Relaxed structures: RuAl

In RuAl, every Ru atom was replaced by Co, Rh or Ir. Each began in the structure of RuAl, and the atoms and the lattice relaxed within its symmetry.

CoAl (Pm-3m), spin-polarized, relaxed in r2SCAN (VASP):
{"group": "Pm-3m", "cell": {"a": 2.822}, "sites": [["Al", "1a", 0, 0, 0], ["Co", "1b", 0.5, 0.5, 0.5]]}

CoAl (Pm-3m), spin-polarized, relaxed in LAK (VASP):
{"group": "Pm-3m", "cell": {"a": 2.848}, "sites": [["Al", "1a", 0, 0, 0], ["Co", "1b", 0.5, 0.5, 0.5]]}

CoAl (Pm-3m), held on the lattice of RuAl, spin-polarized, relaxed in r2SCAN (VASP):
{"group": "Pm-3m", "cell": {"a": 2.982}, "sites": [["Al", "1a", 0, 0, 0], ["Co", "1b", 0.5, 0.5, 0.5]]}

CoAl (Pm-3m), held on the lattice of RuAl, spin-polarized, relaxed in LAK (VASP):
{"group": "Pm-3m", "cell": {"a": 3.005}, "sites": [["Al", "1a", 0, 0, 0], ["Co", "1b", 0.5, 0.5, 0.5]]}
